Relaxed structures: Ni4GeSi3

In Ni4GeSi3, a fraction x of the Ge atoms was replaced by Sn. Every composition used one cell of 16 atoms with 2 of these sites, and the atoms and the lattice relaxed.

Ni4GeSi3 (Pmm2), relaxed in r2SCAN (VASP) (doubtful: the k-mesh, or the interpolation on it, may be too coarse):
{"group": "Pmm2", "cell": {"a": 3.275, "b": 6.11, "c": 4.699}, "sites": [["Ge", "1c", 0.5, 0, 0.1632], ["Ni", "1c", 0.5, 0, 0.6592], ["Ni", "1d", 0.5, 0.5, 0.6586], ["Ni", "2g", 0, 0.2663, 0.3441], ["Si", "1d", 0.5, 0.5, 0.1531], ["Si", "2g", 0, 0.2548, 0.8389]]}

Ni4GeSi3 (Pmm2), relaxed in PBEsol (VASP) (doubtful: the k-mesh, or the interpolation on it, may be too coarse):
{"group": "Pmm2", "cell": {"a": 3.273, "b": 6.072, "c": 4.712}, "sites": [["Ge", "1c", 0.5, 0, 0.1637], ["Ni", "1c", 0.5, 0, 0.6587], ["Ni", "1d", 0.5, 0.5, 0.6587], ["Ni", "2g", 0, 0.266, 0.3444], ["Si", "1d", 0.5, 0.5, 0.1542], ["Si", "2g", 0, 0.254, 0.838]]}

Ni4GeSi3 (Pmm2), relaxed in WC (SIESTA) (doubtful: the k-mesh, or the interpolation on it, may be too coarse):
{"group": "Pmm2", "cell": {"a": 3.268, "b": 6.092, "c": 4.74}, "sites": [["Ge", "1c", 0.5, 0, 0.163], ["Ni", "1c", 0.5, 0, 0.658], ["Ni", "1d", 0.5, 0.5, 0.6588], ["Ni", "2g", 0, 0.2677, 0.3451], ["Si", "1d", 0.5, 0.5, 0.1526], ["Si", "2g", 0, 0.2541, 0.8387]]}

Ni8SnGeSi6 (Amm2), relaxed in PBEsol (VASP) (doubtful: the k-mesh, or the interpolation on it, may be too coarse):
{"group": "Amm2", "cell": {"a": 6.158, "b": 6.613, "c": 9.556}, "sites": [["Ge", "2a", 0, 0, 0.6663], ["Ni", "2a", 0, 0, 0.4257], ["Ni", "2a", 0, 0, 0.91], ["Ni", "2b", 0.5, 0, 0.417], ["Ni", "2b", 0.5, 0, 0.9224], ["Ni", "8f", 0.2791, 0.2418, 0.5775], ["Si", "2b", 0.5, 0, 0.1731], ["Si", "2b", 0.5, 0, 0.6771], ["Si", "8f", 0.2581, 0.248, 0.8335], ["Sn", "2a", 0, 0, 0.1646]]}

Ni8SnGeSi6 (Amm2), relaxed in WC (SIESTA) (doubtful: the k-mesh, or the interpolation on it, may be too coarse):
{"group": "Amm2", "cell": {"a": 6.197, "b": 6.58, "c": 9.625}, "sites": [["Ge", "2a", 0, 0, 0.6665], ["Ni", "2a", 0, 0, 0.4256], ["Ni", "2a", 0, 0, 0.9099], ["Ni", "2b", 0.5, 0, 0.4164], ["Ni", "2b", 0.5, 0, 0.9226], ["Ni", "8f", 0.2799, 0.2411, 0.5773], ["Si", "2b", 0.5, 0, 0.1736], ["Si", "2b", 0.5, 0, 0.6784], ["Si", "8f", 0.2581, 0.2481, 0.8333], ["Sn", "2a", 0, 0, 0.1646]]}

Ni4SnSi3 (Pmm2), relaxed in r2SCAN (VASP) (doubtful: the k-mesh, or the interpolation on it, may be too coarse):
{"group": "Pmm2", "cell": {"a": 3.338, "b": 6.27, "c": 4.852}, "sites": [["Ni", "1c", 0.5, 0, 0.6697], ["Ni", "1d", 0.5, 0.5, 0.6636], ["Ni", "2g", 0, 0.2899, 0.3451], ["Si", "1d", 0.5, 0.5, 0.1465], ["Si", "2g", 0, 0.2625, 0.8288], ["Sn", "1c", 0.5, 0, 0.1724]]}

Ni4SnSi3 (Pmm2), relaxed in PBEsol (VASP) (doubtful: the k-mesh, or the interpolation on it, may be too coarse):
{"group": "Pmm2", "cell": {"a": 3.326, "b": 6.237, "c": 4.858}, "sites": [["Ni", "1c", 0.5, 0, 0.6692], ["Ni", "1d", 0.5, 0.5, 0.6632], ["Ni", "2g", 0, 0.2893, 0.3459], ["Si", "1d", 0.5, 0.5, 0.147], ["Si", "2g", 0, 0.2611, 0.828], ["Sn", "1c", 0.5, 0, 0.1728]]}

Ni4SnSi3 (Pmm2), relaxed in WC (SIESTA) (doubtful: the k-mesh, or the interpolation on it, may be too coarse):
{"group": "Pmm2", "cell": {"a": 3.297, "b": 6.297, "c": 4.903}, "sites": [["Ni", "1c", 0.5, 0, 0.6704], ["Ni", "1d", 0.5, 0.5, 0.6636], ["Ni", "2g", 0, 0.2913, 0.3463], ["Si", "1d", 0.5, 0.5, 0.144], ["Si", "2g", 0, 0.2607, 0.8277], ["Sn", "1c", 0.5, 0, 0.174]]}
